Relaxed structures: Sc8AlInBi2N4

Biaxial strain was applied to Sc8AlInBi2N4 in the (001) plane. Positive strain is tensile. Indices refer to the conventional cell of the ordered crystal (Imm2). On the hexagonal axes of the simpler crystal in which Al and In aren't told apart, (001) is of the type {10-10}. The atoms and the rest of the lattice relaxed, so that the only stress is the imposed one.

Sc8AlInBi2N4 (Imm2), +1% biaxial strain in the (001) plane, relaxed in r2SCAN:
{"group": "Imm2", "cell": {"a": 3.354, "b": 29.124, "c": 5.706}, "sites": [["Al", "2a", 0, 0, 0.0007], ["Bi", "4d", 0, 0.2499, 0.6633], ["In", "2b", 0, 0.5, 0.0045], ["N", "4d", 0, 0.1259, 0.3341], ["N", "4d", 0, 0.3739, 0.3336], ["Sc", "4d", 0, 0.0842, 0.6685], ["Sc", "4d", 0, 0.1648, 0.0014], ["Sc", "4d", 0, 0.3353, 0.9995], ["Sc", "4d", 0, 0.4165, 0.6636]]}

Sc8AlInBi2N4 (Imm2), +1% biaxial strain in the (001) plane, relaxed in PBEsol:
{"group": "Imm2", "cell": {"a": 3.317, "b": 29.071, "c": 5.644}, "sites": [["Al", "2a", 0, 0, 0.0024], ["Bi", "4d", 0, 0.2499, 0.6634], ["In", "2b", 0, 0.5, 0.004], ["N", "4d", 0, 0.1255, 0.3338], ["N", "4d", 0, 0.3743, 0.3335], ["Sc", "4d", 0, 0.0845, 0.6683], ["Sc", "4d", 0, 0.1648, 0.0009], ["Sc", "4d", 0, 0.3354, 0.9993], ["Sc", "4d", 0, 0.416, 0.6643]]}

Sc8AlInBi2N4 (Imm2), +2% biaxial strain in the (001) plane, relaxed in r2SCAN:
{"group": "Imm2", "cell": {"a": 3.387, "b": 29.413, "c": 5.673}, "sites": [["Al", "2a", 0, 0, 0.003], ["Bi", "4d", 0, 0.25, 0.6606], ["In", "2b", 0, 0.5, 0.0066], ["N", "4d", 0, 0.126, 0.3345], ["N", "4d", 0, 0.3738, 0.3339], ["Sc", "4d", 0, 0.0845, 0.6679], ["Sc", "4d", 0, 0.1646, 0.0018], ["Sc", "4d", 0, 0.3355, 0.9999], ["Sc", "4d", 0, 0.4162, 0.6633]]}

Sc8AlInBi2N4 (Imm2), +2% biaxial strain in the (001) plane, relaxed in PBEsol:
{"group": "Imm2", "cell": {"a": 3.35, "b": 29.358, "c": 5.613}, "sites": [["Al", "2a", 0, 0, 0.005], ["Bi", "4d", 0, 0.25, 0.6605], ["In", "2b", 0, 0.5, 0.0061], ["N", "4d", 0, 0.1255, 0.3341], ["N", "4d", 0, 0.3742, 0.3337], ["Sc", "4d", 0, 0.0848, 0.668], ["Sc", "4d", 0, 0.1646, 0.001], ["Sc", "4d", 0, 0.3356, 0.9995], ["Sc", "4d", 0, 0.4157, 0.6642]]}

Sc8AlInBi2N4 (Imm2), +3% biaxial strain in the (001) plane, relaxed in r2SCAN:
{"group": "Imm2", "cell": {"a": 3.421, "b": 29.701, "c": 5.645}, "sites": [["Al", "2a", 0, 0, 0.005], ["Bi", "4d", 0, 0.25, 0.6586], ["In", "2b", 0, 0.5, 0.0084], ["N", "4d", 0, 0.126, 0.3348], ["N", "4d", 0, 0.3738, 0.3341], ["Sc", "4d", 0, 0.0848, 0.6673], ["Sc", "4d", 0, 0.1644, 0.0021], ["Sc", "4d", 0, 0.3358, 0.0003], ["Sc", "4d", 0, 0.4159, 0.6628]]}

Sc8AlInBi2N4 (Imm2), +3% biaxial strain in the (001) plane, relaxed in PBEsol:
{"group": "Imm2", "cell": {"a": 3.382, "b": 29.646, "c": 5.585}, "sites": [["Al", "2a", 0, 0, 0.0073], ["Bi", "4d", 0, 0.25, 0.6581], ["In", "2b", 0, 0.5, 0.0087], ["N", "4d", 0, 0.1256, 0.3343], ["N", "4d", 0, 0.3742, 0.3338], ["Sc", "4d", 0, 0.0851, 0.6676], ["Sc", "4d", 0, 0.1643, 0.0012], ["Sc", "4d", 0, 0.3358, 0.9997], ["Sc", "4d", 0, 0.4154, 0.664]]}

Sc8AlInBi2N4 (Imm2), +3% biaxial strain in the (001) plane, other dimensions held, relaxed in r2SCAN:
{"group": "Imm2", "cell": {"a": 3.421, "b": 29.701, "c": 5.744}, "sites": [["Al", "2a", 0, 0, 0.9985], ["Bi", "4d", 0, 0.25, 0.3382], ["In", "2b", 0, 0.5, 0.9944], ["N", "4d", 0, 0.1261, 0.6654], ["N", "4d", 0, 0.3737, 0.6662], ["Sc", "4d", 0, 0.0849, 0.3324], ["Sc", "4d", 0, 0.1641, 0.9978], ["Sc", "4d", 0, 0.336, 0.9998], ["Sc", "4d", 0, 0.4158, 0.3371]]}

Sc8AlInBi2N4 (Imm2), +3% biaxial strain in the (001) plane, other dimensions held, relaxed in PBEsol:
{"group": "Imm2", "cell": {"a": 3.382, "b": 29.646, "c": 5.681}, "sites": [["Al", "2a", 0, 0, 0.0042], ["Bi", "4d", 0, 0.25, 0.6617], ["In", "2b", 0, 0.5, 0.0049], ["N", "4d", 0, 0.1257, 0.3341], ["N", "4d", 0, 0.3742, 0.3336], ["Sc", "4d", 0, 0.0852, 0.6676], ["Sc", "4d", 0, 0.1641, 0.0013], ["Sc", "4d", 0, 0.336, 0.9998], ["Sc", "4d", 0, 0.4153, 0.6639]]}
